Relaxed structures: Zr2RuPd

Films of Zr2RuPd with (110) faces were cut to different thicknesses. Each has the bulk's composition, and bare surfaces. The in-plane lattice was held at the bulk's, and all atoms relaxed.

The (110) surface of Zr2RuPd (P4/mmm), 4.6 Å film, relaxed in r2SCAN:
8
Lattice="6.77 0 0 0 4.6053 0 0 0 15.2815" pbc="T T F"
Zr 1.562 2.303 6.477
Zr 5.208 2.303 6.477
Ru 0 0 6.72
Pd 3.385 0 6.751
Pd 3.385 2.303 8.53
Ru 0 2.303 8.562
Zr 1.562 0 8.804
Zr 5.208 0 8.804

The (110) surface of Zr2RuPd (P4/mmm), 4.6 Å film, relaxed in PBEsol:
8
Lattice="6.7198 0 0 0 4.5629 0 0 0 15.2815" pbc="T T F"
Zr 1.559 2.281 6.482
Zr 5.161 2.281 6.482
Ru 0 0 6.724
Pd 3.36 0 6.759
Pd 3.36 2.281 8.522
Ru 0 2.281 8.558
Zr 1.559 0 8.8
Zr 5.161 0 8.8

The (110) surface of Zr2RuPd (P4/mmm), 6.8 Å film, relaxed in r2SCAN:
12
Lattice="6.77 0 0 0 4.6053 0 0 0 17.5631" pbc="T T F"
Zr 1.549 2.303 6.426
Zr 5.221 2.303 6.426
Ru 0 0 6.681
Pd 3.385 0 6.678
Zr 1.617 0 8.782
Zr 5.153 0 8.782
Ru 0 2.303 8.782
Pd 3.385 2.303 8.782
Ru 0 0 10.882
Pd 3.385 0 10.885
Zr 1.549 2.303 11.137
Zr 5.221 2.303 11.137

The (110) surface of Zr2RuPd (P4/mmm), 6.8 Å film, relaxed in PBEsol:
12
Lattice="6.7198 0 0 0 4.5629 0 0 0 17.5631" pbc="T T F"
Zr 1.545 2.281 6.453
Zr 5.175 2.281 6.453
Ru 0 0 6.689
Pd 3.36 0 6.693
Zr 1.609 0 8.782
Zr 5.111 0 8.782
Ru 0 2.281 8.782
Pd 3.36 2.281 8.782
Ru 0 0 10.874
Pd 3.36 0 10.87
Zr 1.545 2.281 11.11
Zr 5.175 2.281 11.11

The (110) surface of Zr2RuPd (P4/mmm), 9.1 Å film, relaxed in r2SCAN:
16
Lattice="6.77 0 0 0 4.6053 0 0 0 19.8446" pbc="T T F"
Zr 1.549 2.303 6.4
Zr 5.221 2.303 6.4
Ru 0 0 6.691
Pd 3.385 0 6.653
Pd 3.385 2.303 8.669
Zr 1.625 0 8.755
Zr 5.145 0 8.755
Ru 0 2.303 8.76
Ru 0 0 11.085
Zr 1.625 2.303 11.09
Zr 5.145 2.303 11.09
Pd 3.385 0 11.176
Ru 0 2.303 13.154
Pd 3.385 2.303 13.191
Zr 1.549 0 13.444
Zr 5.221 0 13.444

The (110) surface of Zr2RuPd (P4/mmm), 9.1 Å film, relaxed in PBEsol:
16
Lattice="6.7198 0 0 0 4.5629 0 0 0 19.8446" pbc="T T F"
Zr 1.541 2.281 6.446
Zr 5.179 2.281 6.446
Ru 0 0 6.703
Pd 3.36 0 6.681
Pd 3.36 2.281 8.688
Zr 1.614 0 8.774
Zr 5.106 0 8.774
Ru 0 2.281 8.769
Ru 0 0 11.075
Zr 1.614 2.281 11.07
Zr 5.106 2.281 11.07
Pd 3.36 0 11.156
Ru 0 2.281 13.141
Pd 3.36 2.281 13.163
Zr 1.541 0 13.399
Zr 5.179 0 13.399
